Relaxed structures: Hf7TiC6N2

In Hf7TiC6N2, one N atom in 4 (site 2 of 2) was replaced by B or P. All runs used one cell of 32 atoms, in which the atoms and the lattice relaxed.

Hf7TiC6N2 (Cm), relaxed in r2SCAN+rVV10:
{"group": "Cm", "cell": {"a": 21.158, "b": 3.238, "c": 5.606, "beta": 95.08}, "sites": [["C", "2a", 0.1239, 0.5, 0.8714], ["C", "2a", 0.1248, 0, 0.3784], ["C", "2a", 0.2473, 0, 0.7435], ["C", "2a", 0.2484, 0.5, 0.255], ["C", "2a", 0.3768, 0, 0.125], ["C", "2a", 0.377, 0.5, 0.6262], ["Hf", "2a", 0.0659, 0.5, 0.1905], ["Hf", "2a", 0.0661, 0, 0.6872], ["Hf", "2a", 0.188, 0, 0.0629], ["Hf", "2a", 0.3101, 0, 0.438], ["Hf", "2a", 0.3102, 0.5, 0.9353], ["Hf", "2a", 0.4355, 0.5, 0.3117], ["Hf", "2a", 0.4358, 0, 0.8122], ["N", "2a", 0.0005, 0, 0.001], ["N", "2a", 0.0006, 0.5, 0.4995], ["Ti", "2a", 0.1887, 0.5, 0.5623]]}

Hf7TiC6N2 (Cm), relaxed in HSE03:
{"group": "Cm", "cell": {"a": 21.188, "b": 3.244, "c": 5.616, "beta": 95.08}, "sites": [["C", "2a", 0.1229, 0, 0.3737], ["C", "2a", 0.1233, 0.5, 0.8751], ["C", "2a", 0.2518, 0, 0.7442], ["C", "2a", 0.2531, 0.5, 0.2576], ["C", "2a", 0.3748, 0.5, 0.6209], ["C", "2a", 0.3759, 0, 0.1292], ["Hf", "2a", 0.0642, 0.5, 0.1878], ["Hf", "2a", 0.0645, 0, 0.6884], ["Hf", "2a", 0.1899, 0.5, 0.562], ["Hf", "2a", 0.1899, 0, 0.0648], ["Hf", "2a", 0.3119, 0.5, 0.9371], ["Hf", "2a", 0.4338, 0.5, 0.3128], ["Hf", "2a", 0.4339, 0, 0.8094], ["N", "2a", 0.4993, 0, 0.5007], ["N", "2a", 0.4993, 0.5, 0.9987], ["Ti", "2a", 0.3112, 0, 0.4378]]}

Hf7TiC6N2 (Cm), relaxed in HSE06:
{"group": "Cm", "cell": {"a": 21.18, "b": 3.243, "c": 5.614, "beta": 95.08}, "sites": [["C", "2a", 0.1229, 0, 0.3736], ["C", "2a", 0.1232, 0.5, 0.8751], ["C", "2a", 0.2518, 0, 0.7442], ["C", "2a", 0.2531, 0.5, 0.2576], ["C", "2a", 0.3749, 0.5, 0.6209], ["C", "2a", 0.376, 0, 0.1292], ["Hf", "2a", 0.0643, 0.5, 0.1878], ["Hf", "2a", 0.0645, 0, 0.6884], ["Hf", "2a", 0.1899, 0.5, 0.5621], ["Hf", "2a", 0.1899, 0, 0.0648], ["Hf", "2a", 0.3119, 0.5, 0.9371], ["Hf", "2a", 0.4338, 0.5, 0.3127], ["Hf", "2a", 0.4338, 0, 0.8094], ["N", "2a", 0.4993, 0, 0.5007], ["N", "2a", 0.4993, 0.5, 0.9987], ["Ti", "2a", 0.3111, 0, 0.4378]]}

B substituting for N (site 2 of 2) in Hf7TiC6N2 (Cm), 1 in 4, relaxed in r2SCAN:
32
Lattice="0.4979 3.2539 -5.6118 -0.4986 3.2546 5.6121 10.6468 -1.6283 -0.0028" pbc="T T T"
C 5.747 1.622 -4.171
Hf 9.599 1.633 -3.861
C 2.958 3.268 -3.522
Ti 6.922 3.254 -3.151
N 10.882 3.253 -2.806
Hf 4.256 1.628 -2.46
C 8.154 1.644 -2.122
Hf 1.51 3.261 -1.748
C 5.474 3.25 -1.432
Hf 9.356 -0.001 -1.058
Hf 9.334 3.254 -1.071
C 2.71 1.626 -0.684
C 2.719 4.882 -0.699
Hf 6.678 1.63 -0.355
Hf 6.679 4.878 -0.354
N 10.634 1.626 -0.008
Hf 3.999 0.001 0.362
Hf 4 3.252 0.362
C 7.911 -0.002 0.722
C 7.922 3.254 0.702
Hf 1.256 4.881 1.043
Hf 1.28 1.627 1.055
C 5.259 1.632 1.441
Hf 9.102 1.619 1.751
C 2.457 3.24 2.091
Ti 6.407 3.252 2.453
B 10.384 3.253 2.804
Hf 3.756 1.626 3.15
C 7.654 1.61 3.49
Hf 1.013 3.247 3.864
C 4.985 3.257 4.174
N 10.136 1.627 5.604

B substituting for N (site 2 of 2) in Hf7TiC6N2 (Cm), 1 in 4, relaxed in PBEsol (doubtful: it relaxed to a cell whose proportions differ from the given one's by over 8%):
32
Lattice="0.4945 3.2316 -5.5729 -0.4946 3.2323 5.5733 10.5689 -1.6161 -0.0027" pbc="T T T"
C 5.71 1.612 -4.14
Hf 9.53 1.628 -3.838
C 2.94 3.243 -3.495
Ti 6.871 3.231 -3.126
N 10.802 3.232 -2.787
Hf 4.22 1.616 -2.443
C 8.085 1.63 -2.113
Hf 1.5 3.243 -1.732
C 5.44 3.229 -1.424
Hf 9.272 3.232 -1.062
Hf 9.283 -0.001 -1.046
C 2.695 1.615 -0.682
C 2.701 4.849 -0.694
Hf 6.629 1.62 -0.354
Hf 6.63 4.844 -0.353
N 10.555 1.616 -0.008
Hf 3.974 0.003 0.361
Hf 3.974 3.228 0.361
C 7.849 -0.001 0.719
C 7.857 3.232 0.703
Hf 1.262 1.616 1.047
Hf 1.25 4.848 1.031
C 5.222 1.619 1.432
Hf 9.036 1.604 1.736
C 2.445 3.22 2.079
Ti 6.368 3.232 2.437
B 10.308 3.232 2.784
Hf 3.728 1.616 3.126
C 7.59 1.602 3.461
Hf 1.006 3.221 3.841
C 4.952 3.234 4.145
N 10.061 1.616 5.566

B substituting for N (site 2 of 2) in Hf7TiC6N2 (Cm), 1 in 4, relaxed in r2SCAN+rVV10:
32
Lattice="0.4968 3.2469 -5.5995 -0.4968 3.2472 5.5997 10.6222 -1.6236 -0.0022" pbc="T T T"
C 5.734 1.619 -4.161
Hf 9.578 1.631 -3.853
C 2.951 3.26 -3.514
Ti 6.906 3.247 -3.143
N 10.857 3.247 -2.799
Hf 4.244 1.624 -2.454
C 8.134 1.64 -2.119
Hf 1.506 3.255 -1.743
C 5.462 3.244 -1.429
Hf 9.334 0 -1.054
Hf 9.315 3.247 -1.068
C 2.704 1.623 -0.683
C 2.713 4.872 -0.697
Hf 6.663 1.627 -0.354
Hf 6.664 4.867 -0.354
N 10.61 1.623 -0.008
Hf 3.991 0.002 0.362
Hf 3.992 3.245 0.362
C 7.893 -0.001 0.721
C 7.904 3.248 0.702
Hf 1.254 4.871 1.04
Hf 1.275 1.624 1.052
C 5.247 1.628 1.438
Hf 9.083 1.615 1.747
C 2.453 3.233 2.087
Ti 6.395 3.246 2.448
B 10.361 3.247 2.798
Hf 3.747 1.623 3.143
C 7.636 1.607 3.481
Hf 1.011 3.24 3.857
C 4.975 3.25 4.165
N 10.113 1.624 5.592

B substituting for N (site 2 of 2) in Hf7TiC6N2 (Cm), 1 in 4, relaxed in HSE03:
32
Lattice="0.4978 3.2528 -5.6102 -0.4988 3.2534 5.6104 10.6438 -1.6282 -0.0031" pbc="T T T"
C 5.753 1.62 -4.163
Hf 9.596 1.633 -3.86
C 2.958 3.267 -3.522
Ti 6.919 3.254 -3.149
N 10.878 3.251 -2.804
Hf 4.255 1.627 -2.459
C 8.145 1.644 -2.127
Hf 1.509 3.261 -1.747
C 5.475 3.249 -1.437
Hf 9.35 -0.001 -1.058
Hf 9.329 3.252 -1.071
C 2.712 1.625 -0.683
C 2.721 4.881 -0.698
Hf 6.676 1.629 -0.355
Hf 6.677 4.876 -0.354
N 10.629 1.625 -0.01
Hf 3.999 0.001 0.362
Hf 4.001 3.25 0.361
C 7.904 -0.003 0.725
C 7.915 3.253 0.705
Hf 1.256 4.879 1.042
Hf 1.279 1.626 1.054
C 5.267 1.632 1.447
Hf 9.099 1.618 1.749
C 2.457 3.238 2.089
Ti 6.404 3.249 2.452
B 10.38 3.252 2.803
Hf 3.754 1.625 3.149
C 7.643 1.608 3.483
Hf 1.013 3.245 3.863
C 4.989 3.255 4.167
N 10.131 1.625 5.6

B substituting for N (site 2 of 2) in Hf7TiC6N2 (Cm), 1 in 4, relaxed in HSE06:
32
Lattice="0.4976 3.2519 -5.6086 -0.4987 3.2523 5.6088 10.641 -1.6278 -0.0031" pbc="T T T"
C 5.752 1.619 -4.162
Hf 9.593 1.632 -3.859
C 2.957 3.266 -3.521
Ti 6.918 3.253 -3.149
N 10.875 3.25 -2.804
Hf 4.255 1.627 -2.458
C 8.143 1.644 -2.126
Hf 1.508 3.259 -1.747
C 5.473 3.247 -1.437
Hf 9.348 -0.001 -1.058
Hf 9.325 3.251 -1.071
C 2.711 1.624 -0.682
C 2.721 4.88 -0.697
Hf 6.674 1.628 -0.354
Hf 6.676 4.875 -0.353
N 10.626 1.624 -0.01
Hf 3.998 0 0.362
Hf 3.999 3.25 0.361
C 7.901 -0.003 0.725
C 7.914 3.252 0.704
Hf 1.255 4.877 1.043
Hf 1.28 1.625 1.053
C 5.266 1.632 1.448
Hf 9.097 1.618 1.749
C 2.456 3.237 2.088
Ti 6.401 3.248 2.452
B 10.378 3.25 2.802
Hf 3.753 1.624 3.149
C 7.642 1.607 3.482
Hf 1.012 3.245 3.861
C 4.988 3.254 4.166
N 10.128 1.625 5.599

P substituting for N (site 2 of 2) in Hf7TiC6N2 (Cm), 1 in 4, relaxed in r2SCAN:
32
Lattice="0.5009 3.2774 -5.6523 -0.501 3.2772 5.6522 10.7304 -1.6388 -0.0003" pbc="T T T"
C 5.791 1.636 -4.203
Hf 9.566 1.698 -3.918
C 2.986 3.288 -3.545
Ti 6.935 3.276 -3.163
N 10.967 3.277 -2.822
Hf 4.307 1.638 -2.478
C 8.214 1.651 -2.132
Hf 1.623 3.338 -1.722
C 5.519 3.276 -1.445
Hf 9.414 3.277 -1.071
Hf 9.321 0 -1.008
C 2.737 1.638 -0.693
C 2.785 4.916 -0.701
Hf 6.702 1.653 -0.371
Hf 6.701 4.901 -0.37
N 10.722 1.638 -0.007
Hf 4.066 0.012 0.375
Hf 4.063 3.265 0.375
C 7.928 -0.001 0.718
C 7.978 3.278 0.712
Hf 1.378 4.916 0.999
Hf 1.286 1.638 1.061
C 5.298 1.641 1.448
Hf 9.066 1.578 1.734
C 2.483 3.267 2.108
Ti 6.439 3.279 2.472
P 10.466 3.277 2.824
Hf 3.82 1.64 3.162
C 7.713 1.626 3.522
Hf 1.125 3.218 3.931
C 5.025 3.279 4.207
N 10.221 1.639 5.646

P substituting for N (site 2 of 2) in Hf7TiC6N2 (Cm), 1 in 4, relaxed in PBEsol (doubtful: it relaxed to a cell whose proportions differ from the given one's by over 8%):
32
Lattice="0.4971 3.2553 -5.6135 -0.4972 3.2542 5.6129 10.651 -1.6276 -0.0001" pbc="T T T"
C 5.753 1.625 -4.171
Hf 9.502 1.69 -3.894
C 2.969 3.264 -3.519
Ti 6.889 3.253 -3.143
N 10.885 3.255 -2.803
Hf 4.27 1.627 -2.461
C 8.142 1.638 -2.123
Hf 1.606 3.318 -1.708
C 5.48 3.253 -1.438
Hf 9.346 3.255 -1.064
Hf 9.253 0 -0.999
C 2.724 1.627 -0.689
C 2.777 4.883 -0.695
Hf 6.653 1.642 -0.369
Hf 6.653 4.867 -0.367
N 10.64 1.627 -0.005
Hf 4.036 0.012 0.372
Hf 4.033 3.242 0.372
C 7.855 -0.001 0.716
C 7.91 3.255 0.71
Hf 1.364 4.882 0.989
Hf 1.271 1.627 1.053
C 5.265 1.629 1.44
Hf 9.007 1.564 1.719
C 2.47 3.245 2.095
Ti 6.399 3.256 2.454
P 10.388 3.254 2.806
Hf 3.788 1.628 3.14
C 7.645 1.616 3.492
Hf 1.111 3.192 3.905
C 4.991 3.256 4.176
N 10.143 1.627 5.608

P substituting for N (site 2 of 2) in Hf7TiC6N2 (Cm), 1 in 4, relaxed in r2SCAN+rVV10:
32
Lattice="0.4996 3.2701 -5.6395 -0.4997 3.2698 5.6393 10.7058 -1.635 0" pbc="T T T"
C 5.778 1.633 -4.193
Hf 9.546 1.695 -3.909
C 2.979 3.28 -3.536
Ti 6.92 3.268 -3.157
N 10.942 3.27 -2.815
Hf 4.296 1.634 -2.472
C 8.194 1.647 -2.128
Hf 1.619 3.331 -1.717
C 5.507 3.269 -1.442
Hf 9.393 3.27 -1.068
Hf 9.3 0 -1.006
C 2.731 1.634 -0.691
C 2.78 4.905 -0.699
Hf 6.687 1.65 -0.37
Hf 6.686 4.89 -0.368
N 10.697 1.635 -0.006
Hf 4.057 0.012 0.374
Hf 4.054 3.257 0.374
C 7.908 -0.001 0.718
C 7.959 3.271 0.711
Hf 1.374 4.905 0.996
Hf 1.281 1.635 1.058
C 5.287 1.637 1.445
Hf 9.048 1.574 1.73
C 2.477 3.259 2.104
Ti 6.426 3.271 2.466
P 10.442 3.27 2.819
Hf 3.81 1.636 3.155
C 7.694 1.623 3.513
Hf 1.121 3.21 3.922
C 5.014 3.271 4.197
N 10.198 1.635 5.634

P substituting for N (site 2 of 2) in Hf7TiC6N2 (Cm), 1 in 4, relaxed in HSE03:
32
Lattice="0.5005 3.2759 -5.6497 -0.5005 3.276 5.6498 10.7218 -1.638 -0.0003" pbc="T T T"
C 5.795 1.635 -4.194
Hf 9.558 1.698 -3.917
C 2.983 3.286 -3.544
Ti 6.928 3.274 -3.16
N 10.957 3.276 -2.819
Hf 4.303 1.637 -2.477
C 8.2 1.65 -2.136
Hf 1.622 3.337 -1.72
C 5.52 3.274 -1.45
Hf 9.405 3.276 -1.07
Hf 9.309 0 -1.008
C 2.737 1.637 -0.692
C 2.786 4.914 -0.7
Hf 6.696 1.653 -0.372
Hf 6.695 4.899 -0.37
N 10.71 1.638 -0.007
Hf 4.065 0.012 0.375
Hf 4.062 3.263 0.375
C 7.917 -0.001 0.721
C 7.968 3.277 0.716
Hf 1.378 4.914 0.998
Hf 1.283 1.638 1.06
C 5.303 1.641 1.454
Hf 9.059 1.577 1.732
C 2.481 3.266 2.107
Ti 6.433 3.278 2.472
P 10.457 3.276 2.824
Hf 3.817 1.639 3.16
C 7.699 1.626 3.515
Hf 1.125 3.216 3.93
C 5.027 3.278 4.2
N 10.21 1.638 5.643

P substituting for N (site 2 of 2) in Hf7TiC6N2 (Cm), 1 in 4, relaxed in HSE06:
32
Lattice="0.5003 3.2748 -5.6478 -0.5003 3.275 5.6479 10.7182 -1.6375 -0.0003" pbc="T T T"
C 5.794 1.634 -4.192
Hf 9.554 1.697 -3.916
C 2.982 3.285 -3.543
Ti 6.925 3.273 -3.159
N 10.953 3.275 -2.818
Hf 4.302 1.636 -2.476
C 8.198 1.65 -2.135
Hf 1.623 3.336 -1.719
C 5.518 3.273 -1.45
Hf 9.401 3.275 -1.07
Hf 9.305 0.001 -1.008
C 2.735 1.637 -0.692
C 2.785 4.913 -0.699
Hf 6.693 1.653 -0.372
Hf 6.692 4.897 -0.369
N 10.707 1.637 -0.007
Hf 4.065 0.012 0.375
Hf 4.062 3.262 0.375
C 7.915 -0.001 0.721
C 7.966 3.276 0.715
Hf 1.378 4.912 0.998
Hf 1.284 1.637 1.06
C 5.302 1.64 1.453
Hf 9.055 1.577 1.732
C 2.479 3.265 2.106
Ti 6.43 3.277 2.471
P 10.454 3.275 2.823
Hf 3.816 1.639 3.159
C 7.697 1.625 3.514
Hf 1.125 3.215 3.928
C 5.025 3.277 4.198
N 10.207 1.638 5.641
